Relaxed structures: Pt3Ag

In Pt3Ag, one Ag atom in 8 was replaced by Mg, Zn or Cd. All runs used one cell of 32 atoms, in which the atoms and the lattice relaxed.

Pt3Ag (I4/mmm), relaxed in r2SCAN (our DFT code):
{"group": "I4/mmm", "cell": {"a": 3.965, "c": 7.962}, "sites": [["Ag", "2b", 0, 0, 0.5], ["Pt", "2a", 0, 0, 0], ["Pt", "4d", 0, 0.5, 0.25]]}

Pt3Ag (I4/mmm), relaxed in PBEsol (our DFT code):
{"group": "I4/mmm", "cell": {"a": 3.939, "c": 7.895}, "sites": [["Ag", "2b", 0, 0, 0.5], ["Pt", "2a", 0, 0, 0], ["Pt", "4d", 0, 0.5, 0.25]]}

Pt3Ag (I4/mmm), relaxed in BEEF-vdW (VASP):
{"group": "I4/mmm", "cell": {"a": 4.024, "c": 8.107}, "sites": [["Ag", "2b", 0, 0, 0.5], ["Pt", "2a", 0, 0, 0], ["Pt", "4d", 0, 0.5, 0.25]]}

Pt3Ag (I4/mmm), relaxed in HSE06 (our DFT code):
{"group": "I4/mmm", "cell": {"a": 3.946, "c": 7.999}, "sites": [["Ag", "2b", 0, 0, 0.5], ["Pt", "2a", 0, 0, 0], ["Pt", "4d", 0, 0.5, 0.25]]}

Mg substituting for Ag in Pt3Ag (I4/mmm), 1 in 8, relaxed in r2SCAN (our DFT code):
{"group": "P4/mmm", "cell": {"a": 7.919, "c": 7.96}, "sites": [["Ag", "1d", 0.5, 0.5, 0.5], ["Ag", "2e", 0, 0.5, 0.5], ["Ag", "4j", 0.2487, 0.2487, 0], ["Mg", "1b", 0, 0, 0.5], ["Pt", "1a", 0, 0, 0], ["Pt", "1c", 0.5, 0.5, 0], ["Pt", "2f", 0, 0.5, 0], ["Pt", "4k", 0.2484, 0.2484, 0.5], ["Pt", "8s", 0, 0.2467, 0.2542], ["Pt", "8t", 0.2487, 0.5, 0.2492]]}

Mg substituting for Ag in Pt3Ag (I4/mmm), 1 in 8, relaxed in PBEsol (our DFT code):
{"group": "P4/mmm", "cell": {"a": 7.868, "c": 7.897}, "sites": [["Ag", "1d", 0.5, 0.5, 0.5], ["Ag", "2e", 0, 0.5, 0.5], ["Ag", "4j", 0.249, 0.249, 0], ["Mg", "1b", 0, 0, 0.5], ["Pt", "1a", 0, 0, 0], ["Pt", "1c", 0.5, 0.5, 0], ["Pt", "2f", 0, 0.5, 0], ["Pt", "4k", 0.2485, 0.2485, 0.5], ["Pt", "8s", 0, 0.2475, 0.2531], ["Pt", "8t", 0.249, 0.5, 0.2496]]}

Mg substituting for Ag in Pt3Ag (I4/mmm), 1 in 8, relaxed in BEEF-vdW (VASP):
{"group": "P4/mmm", "cell": {"a": 8.037, "c": 8.102}, "sites": [["Ag", "1d", 0.5, 0.5, 0.5], ["Ag", "2e", 0, 0.5, 0.5], ["Ag", "4j", 0.2488, 0.2488, 0], ["Mg", "1b", 0, 0, 0.5], ["Pt", "1a", 0, 0, 0], ["Pt", "1c", 0.5, 0.5, 0], ["Pt", "2f", 0, 0.5, 0], ["Pt", "4k", 0.2481, 0.2481, 0.5], ["Pt", "8s", 0, 0.2467, 0.2541], ["Pt", "8t", 0.2488, 0.5, 0.2493]]}

Mg substituting for Ag in Pt3Ag (I4/mmm), 1 in 8, relaxed in HSE06 (our DFT code):
{"group": "P4/mmm", "cell": {"a": 7.899, "c": 7.963}, "sites": [["Ag", "1d", 0.5, 0.5, 0.5], ["Ag", "2e", 0, 0.5, 0.5], ["Ag", "4j", 0.2479, 0.2479, 0], ["Mg", "1b", 0, 0, 0.5], ["Pt", "1a", 0, 0, 0], ["Pt", "1c", 0.5, 0.5, 0], ["Pt", "2f", 0, 0.5, 0], ["Pt", "4k", 0.2494, 0.2494, 0.5], ["Pt", "8s", 0, 0.2454, 0.256], ["Pt", "8t", 0.2478, 0.5, 0.248]]}

Zn substituting for Ag in Pt3Ag (I4/mmm), 1 in 8, relaxed in r2SCAN (our DFT code):
{"group": "P4/mmm", "cell": {"a": 7.913, "c": 7.945}, "sites": [["Ag", "1d", 0.5, 0.5, 0.5], ["Ag", "2e", 0, 0.5, 0.5], ["Ag", "4j", 0.2485, 0.2485, 0], ["Pt", "1a", 0, 0, 0], ["Pt", "1c", 0.5, 0.5, 0], ["Pt", "2f", 0, 0.5, 0], ["Pt", "4k", 0.2477, 0.2477, 0.5], ["Pt", "8s", 0, 0.2457, 0.2553], ["Pt", "8t", 0.2485, 0.5, 0.2492], ["Zn", "1b", 0, 0, 0.5]]}

Zn substituting for Ag in Pt3Ag (I4/mmm), 1 in 8, relaxed in PBEsol (our DFT code):
{"group": "P4/mmm", "cell": {"a": 7.861, "c": 7.882}, "sites": [["Ag", "1d", 0.5, 0.5, 0.5], ["Ag", "2e", 0, 0.5, 0.5], ["Ag", "4j", 0.2489, 0.2489, 0], ["Pt", "1a", 0, 0, 0], ["Pt", "1c", 0.5, 0.5, 0], ["Pt", "2f", 0, 0.5, 0], ["Pt", "4k", 0.2476, 0.2476, 0.5], ["Pt", "8s", 0, 0.2464, 0.2542], ["Pt", "8t", 0.2489, 0.5, 0.2497], ["Zn", "1b", 0, 0, 0.5]]}

Zn substituting for Ag in Pt3Ag (I4/mmm), 1 in 8, relaxed in BEEF-vdW (VASP):
{"group": "P4/mmm", "cell": {"a": 8.032, "c": 8.086}, "sites": [["Ag", "1d", 0.5, 0.5, 0.5], ["Ag", "2e", 0, 0.5, 0.5], ["Ag", "4j", 0.2486, 0.2486, 0], ["Pt", "1a", 0, 0, 0], ["Pt", "1c", 0.5, 0.5, 0], ["Pt", "2f", 0, 0.5, 0], ["Pt", "4k", 0.2475, 0.2475, 0.5], ["Pt", "8s", 0, 0.2459, 0.2549], ["Pt", "8t", 0.2487, 0.5, 0.2494], ["Zn", "1b", 0, 0, 0.5]]}

Zn substituting for Ag in Pt3Ag (I4/mmm), 1 in 8, relaxed in HSE06 (our DFT code):
{"group": "P4/mmm", "cell": {"a": 7.898, "c": 7.94}, "sites": [["Ag", "1d", 0.5, 0.5, 0.5], ["Ag", "2e", 0, 0.5, 0.5], ["Ag", "4j", 0.2477, 0.2477, 0], ["Pt", "1a", 0, 0, 0], ["Pt", "1c", 0.5, 0.5, 0], ["Pt", "2f", 0, 0.5, 0], ["Pt", "4k", 0.2488, 0.2488, 0.5], ["Pt", "8s", 0, 0.2443, 0.2571], ["Pt", "8t", 0.2483, 0.5, 0.2482], ["Zn", "1b", 0, 0, 0.5]]}

Cd substituting for Ag in Pt3Ag (I4/mmm), 1 in 8, relaxed in r2SCAN (our DFT code):
{"group": "P4/mmm", "cell": {"a": 7.933, "c": 7.983}, "sites": [["Ag", "1d", 0.5, 0.5, 0.5], ["Ag", "2e", 0, 0.5, 0.5], ["Ag", "4j", 0.2498, 0.2498, 0], ["Cd", "1b", 0, 0, 0.5], ["Pt", "1a", 0, 0, 0], ["Pt", "1c", 0.5, 0.5, 0], ["Pt", "2f", 0, 0.5, 0], ["Pt", "4k", 0.2507, 0.2507, 0.5], ["Pt", "8s", 0, 0.2504, 0.2499], ["Pt", "8t", 0.2499, 0.5, 0.2494]]}

Cd substituting for Ag in Pt3Ag (I4/mmm), 1 in 8, relaxed in PBEsol (our DFT code):
{"group": "P4/mmm", "cell": {"a": 7.882, "c": 7.914}, "sites": [["Ag", "1d", 0.5, 0.5, 0.5], ["Ag", "2e", 0, 0.5, 0.5], ["Ag", "4j", 0.2499, 0.2499, 0], ["Cd", "1b", 0, 0, 0.5], ["Pt", "1a", 0, 0, 0], ["Pt", "1c", 0.5, 0.5, 0], ["Pt", "2f", 0, 0.5, 0], ["Pt", "4k", 0.2507, 0.2507, 0.5], ["Pt", "8s", 0, 0.2506, 0.2496], ["Pt", "8t", 0.25, 0.5, 0.2496]]}

Cd substituting for Ag in Pt3Ag (I4/mmm), 1 in 8, relaxed in BEEF-vdW (VASP):
{"group": "P4/mmm", "cell": {"a": 8.055, "c": 8.125}, "sites": [["Ag", "1d", 0.5, 0.5, 0.5], ["Ag", "2e", 0, 0.5, 0.5], ["Ag", "4j", 0.2499, 0.2499, 0], ["Cd", "1b", 0, 0, 0.5], ["Pt", "1a", 0, 0, 0], ["Pt", "1c", 0.5, 0.5, 0], ["Pt", "2f", 0, 0.5, 0], ["Pt", "4k", 0.2508, 0.2508, 0.5], ["Pt", "8s", 0, 0.2506, 0.2496], ["Pt", "8t", 0.25, 0.5, 0.2495]]}

Cd substituting for Ag in Pt3Ag (I4/mmm), 1 in 8, relaxed in HSE06 (our DFT code):
{"group": "P4/mmm", "cell": {"a": 7.899, "c": 8.016}, "sites": [["Ag", "1d", 0.5, 0.5, 0.5], ["Ag", "2e", 0, 0.5, 0.5], ["Ag", "4j", 0.2491, 0.2491, 0], ["Cd", "1b", 0, 0, 0.5], ["Pt", "1a", 0, 0, 0], ["Pt", "1c", 0.5, 0.5, 0], ["Pt", "2f", 0, 0.5, 0], ["Pt", "4k", 0.2515, 0.2515, 0.5], ["Pt", "8s", 0, 0.2493, 0.2512], ["Pt", "8t", 0.249, 0.5, 0.2483]]}
